Relaxed structures: BeBr2

In BeBr2, every Br atom was replaced by Cl or I. Each began in the structure of BeBr2, and the atoms and the lattice relaxed within its symmetry.

BeBr2 (Ibam), relaxed in rev-vdW-DF2 (Quantum ESPRESSO):
{"group": "Ibam", "cell": {"a": 5.49, "b": 10.378, "c": 5.539}, "sites": [["Be", "4a", 0, 0, 0.25], ["Br", "8j", 0.2192, 0.1163, 0]]}

BeCl2 (Ibam), held on the lattice of BeBr2, relaxed in r2SCAN+D3(BJ) (VASP):
{"group": "Ibam", "cell": {"a": 5.512, "b": 10.399, "c": 5.526}, "sites": [["Be", "4a", 0, 0, 0.25], ["Cl", "8j", 0.1946, 0.1038, 0]]}

BeCl2 (Ibam), held on the lattice of BeBr2, relaxed in rev-vdW-DF2 (Quantum ESPRESSO):
{"group": "Ibam", "cell": {"a": 5.49, "b": 10.378, "c": 5.539}, "sites": [["Be", "4a", 0, 0, 0.25], ["Cl", "8j", 0.1959, 0.1044, 0]]}
